Sr3ScNbO7 (I4mm)

Sr3ScNbO7 was derived from Sr3GaNbO7 (I4mm; itself made from Sr3Ti2O7 by substitution) by replacing Ga by Sc.

The geometry is from PBEsol (Quantum ESPRESSO, 50 Ry cutoff) under symmetry constraints. Single-point runs followed with MS2 (VASP) and PBE+rVV10L (VASP). Values from the machine-learned potential SevenNet-l3i5 follow a separate relaxation.

Computing times, on virtual CPUs of a shared server
Method | k-points | One run
PBEsol (Quantum ESPRESSO) | 6×6×6 | 2.1 min on 6 CPUs
PBE+rVV10L (VASP) | 6×6×6 | not given
MS2 (VASP) | 6×6×6 | not given
SevenNet-l3i5 | n/a | under 1 s on 1 CPU
One run is the wall time to compute the 12-atom cell from scratch, at fixed geometry with those k-points, plus any analysis of its bands, orbitals and charges, which differs between methods.

A machine-learned potential finds that this structure, once disturbed, distorts and gains at least 7 meV per atom.

The crystal is tetragonal, I4mm (No. 107), with a = 4.008 Å, c = 20.880 Å. Its sites are O 4b (0, 1/2, 0.0932), 2a (0, 0, 0.2012), 2a (0, 0, 0.9921), 4b (0, 1/2, 0.3982), 2a (0, 0, 0.8053); Sc 2a (0, 0, 0.1037); Sr 2a (0, 0, 0.6841), 2a (0, 0, 0.5169), 2a (0, 0, 0.3120); Nb 2a (0, 0, 0.9021). Sc has 6 O at 2.02 to 2.33 Å; Nb has 6 O at 1.88 to 2.02 Å.

At 0 K, SevenNet-l3i5 finds it unstable, with imaginary vibration at the zone centre (down to 121i cm⁻¹).

Property | Method and value
Band gap (eV) | PBEsol gives 0.48, MS2 gives 0.60, PBE+rVV10L gives 0.44
Formation energy (eV/atom) | PBEsol gives −3.115, SevenNet-l3i5 gives −2.974
Volume per atom (Å³) | PBEsol gives 13.97, SevenNet-l3i5 gives 14.75
Harmonic-mean electron mass (m_e) | PBE+rVV10L gives 0.425
Harmonic-mean hole mass (m_e) | PBE+rVV10L gives 1.57

In PBEsol the gap is indirect; the valence edge is mainly O p; the conduction edge is mainly Nb d.